Hf3Nb5C2N6 (Amm2)

This crystal was modelled from Hf3Nb5N8 (Amm2; itself made from NbN by substitution) by replacing 25% of the N by C in an ordered pattern.

How was it computed?
Structure relaxed by r2SCAN in the program VASP. Relaxed separately: PBE (VASP) and the machine-learned potential PET-MAD-S 1.6.

Computing times, on virtual CPUs of a shared server
Method | k-points | One run
r2SCAN (VASP) | 7×6×6 | not given
r2SCAN (GPAW) | 7×6×6 | 13 min on 8 CPUs
PBE (VASP) | 7×6×6 | not given
PET-MAD-S 1.6 | n/a | under 1 s on 1 CPU
One run is the wall time to compute the 16-atom cell from scratch, at fixed geometry with those k-points, plus any analysis of its bands, orbitals and charges, which differs between methods.

The formation energy's elemental references include diamond-cubic C. The density of states is a broadened average over interpolated bands, and can be 20% or more from the value at the Fermi level itself.

Where are the atoms?
The crystal is orthorhombic (Amm2). Its primitive cell in POSCAR format:
Hf3Nb5C2N6
1.0
0 0 4.4247
7.1007 -0.0338 0
4.2287 5.7043 0
C N Nb Hf
2 6 5 3
Direct
0 0.9963 0.9963
0 0.2536 0.2536
0 0.7485 0.7485
0.5 0.3827 0.8661
0 0.5017 0.5017
0.5 0.1086 0.6377
0.5 0.8661 0.3827
0.5 0.6377 0.1086
0.5 0.4866 0.4866
0.5 0.2545 0.2545
0 0.8984 0.3514
0.5 0.0116 0.0116
0 0.3514 0.8984
0.5 0.7468 0.7468
0 0.1302 0.6251
0 0.6251 0.1302

What is known of its stability?
At 0 K, PET-MAD-S 1.6 finds it unstable, with imaginary vibration at the zone centre (down to 76i cm⁻¹).

What does the calculation predict?
Property | r2SCAN | PBE | PET-MAD-S 1.6
Formation energy (eV/atom) | −1.387 | −1.203 | −1.353
Volume per atom (Å³) | 11.24 | 11.31 | 11.33
Density of states within 0.4 eV of E_F (states/eV per atom) | 0.31 | 0.35 | n/a

It has no band gap in r2SCAN, and the states at the Fermi level are mainly Nb d.